Relaxed structures: AlGaN2

One point defect at a time was put into AlGaN2: N vacancy (next to 1 Al and 3 Ga); Ga vacancy (site 2 of 2); Al vacancy (site 1 of 2). The perfect cell has 32 atoms. Its lattice was held, and the atoms relaxed.

A neutral N vacancy (next to 1 Al and 3 Ga) in AlGaN2 (P3m1), 32-atom cell, spin-polarized, relaxed in r2SCAN (VASP):
{"group": "P3m1", "cell": {"a": 6.292, "c": 10.186}, "sites": [["Al", "1a", 0, 0, 0.2517], ["Al", "1b", "1/3", "2/3", 0.494], ["Al", "3d", 0.3317, 0.1659, 0.4973], ["Al", "3d", 0.5002, 0.0005, 0.252], ["Ga", "1a", 0, 0, 0.747], ["Ga", "1b", "1/3", "2/3", 0.0038], ["Ga", "3d", 0.0149, 0.5074, 0.7429], ["Ga", "3d", 0.334, 0.167, 0.001], ["N", "1a", 0, 0, 0.4379], ["N", "1a", 0, 0, 0.9393], ["N", "1b", "1/3", "2/3", 0.1975], ["N", "3d", 0.0005, 0.5003, 0.4397], ["N", "3d", 0.0015, 0.5008, 0.9379], ["N", "3d", 0.3333, 0.1666, 0.682], ["N", "3d", 0.3337, 0.1668, 0.196]]}

A neutral Ga vacancy (site 2 of 2) in AlGaN2 (P3m1), 32-atom cell, spin-polarized, relaxed in r2SCAN (VASP):
{"group": "P3m1", "cell": {"a": 6.292, "c": 10.186}, "sites": [["Al", "1a", 0, 0, 0.4905], ["Al", "1c", "2/3", "1/3", 0.2535], ["Al", "3d", 0, 0.5, 0.4948], ["Al", "3d", 0.1662, 0.3324, 0.2513], ["Ga", "1c", "2/3", "1/3", 0.7459], ["Ga", "3d", 0.1657, 0.3314, 0.7439], ["Ga", "3d", 0.5029, 0.0058, 0.0062], ["N", "1a", 0, 0, 0.2151], ["N", "1a", 0, 0, 0.6789], ["N", "1c", "2/3", "1/3", 0.4386], ["N", "1c", "2/3", "1/3", 0.9384], ["N", "3d", 0.168, 0.336, 0.4391], ["N", "3d", 0.1807, 0.3614, 0.9331], ["N", "3d", 0.5003, 0.0007, 0.197], ["N", "3d", 0.5005, 0.001, 0.6803]]}

A neutral Al vacancy (site 1 of 2) in AlGaN2 (P3m1), 32-atom cell, spin-polarized, relaxed in r2SCAN (VASP):
{"group": "P3m1", "cell": {"a": 6.292, "c": 10.186}, "sites": [["Al", "1b", "1/3", "2/3", 0.4969], ["Al", "3d", 0.0059, 0.503, 0.2541], ["Al", "3d", 0.3399, 0.1699, 0.495], ["Ga", "1a", 0, 0, 0.7463], ["Ga", "1b", "1/3", "2/3", 0.0011], ["Ga", "3d", 0.0011, 0.5005, 0.746], ["Ga", "3d", 0.3342, 0.1671, 0.0021], ["N", "1a", 0, 0, 0.4604], ["N", "1a", 0, 0, 0.9394], ["N", "1b", "1/3", "2/3", 0.1954], ["N", "1b", "1/3", "2/3", 0.6806], ["N", "3d", 0.001, 0.5005, 0.936], ["N", "3d", 0.0014, 0.5007, 0.4388], ["N", "3d", 0.3339, 0.1669, 0.6807], ["N", "3d", 0.3711, 0.1856, 0.1898]]}

A neutral Al vacancy (site 1 of 2) in AlGaN2 (P3m1), 32-atom cell, spin-polarized, relaxed in PBEsol (VASP) (doubtful):
{"group": "P3m1", "cell": {"a": 6.293, "c": 10.182}, "sites": [["Al", "1c", "2/3", "1/3", 0.4974], ["Al", "3d", 0.1647, 0.3294, 0.4943], ["Al", "3d", 0.3394, 0.1697, 0.2544], ["Ga", "1b", "1/3", "2/3", 0.7463], ["Ga", "1c", "2/3", "1/3", 0.0008], ["Ga", "3d", 0.1662, 0.3324, 0.0023], ["Ga", "3d", 0.3343, 0.1671, 0.7461], ["N", "1b", "1/3", "2/3", 0.458], ["N", "1b", "1/3", "2/3", 0.9396], ["N", "1c", "2/3", "1/3", 0.1944], ["N", "1c", "2/3", "1/3", 0.6818], ["N", "3d", 0.147, 0.294, 0.1892], ["N", "3d", 0.1665, 0.333, 0.6817], ["N", "3d", 0.3343, 0.1671, 0.936], ["N", "3d", 0.335, 0.1675, 0.4393]]}
